Relaxed structures: In6O

In In6O, every In atom was replaced by Al or Ga. Each began in the structure of In6O, and the atoms and the lattice relaxed within its symmetry.

In6O (R-3m), relaxed in HSE06 (our DFT code):
{"group": "R-3m", "cell": {"a": 8.326, "c": 21.401}, "sites": [["In", "18h", 0.0451, 0.5225, 0.3057], ["In", "18h", 0.0917, 0.5459, 0.5566], ["O", "6c", 0, 0, 0.3691]]}

In6O (R-3m), relaxed in LDA (CP2K):
{"group": "R-3m", "cell": {"a": 8.292, "c": 20.841}, "sites": [["In", "18h", 0.0452, 0.5226, 0.3054], ["In", "18h", 0.093, 0.5465, 0.5568], ["O", "6c", 0, 0, 0.3733]]}

Al6O (R-3m), relaxed in LDA (CP2K):
{"group": "R-3m", "cell": {"a": 7.28, "c": 18.973}, "sites": [["Al", "18h", 0.0516, 0.5258, 0.3078], ["Al", "18h", 0.0895, 0.5448, 0.5592], ["O", "6c", 0, 0, 0.3722]]}

Ga6O (R-3m), relaxed in HSE06 (our DFT code):
{"group": "R-3m", "cell": {"a": 7.369, "c": 18.529}, "sites": [["Ga", "18h", 0.04, 0.52, 0.3067], ["Ga", "18h", 0.0953, 0.5476, 0.556], ["O", "6c", 0, 0, 0.3725]]}

Ga6O (R-3m), relaxed in LDA (CP2K):
{"group": "R-3m", "cell": {"a": 7.279, "c": 18.187}, "sites": [["Ga", "18h", 0.0378, 0.5189, 0.3062], ["Ga", "18h", 0.096, 0.548, 0.5558], ["O", "6c", 0, 0, 0.3746]]}
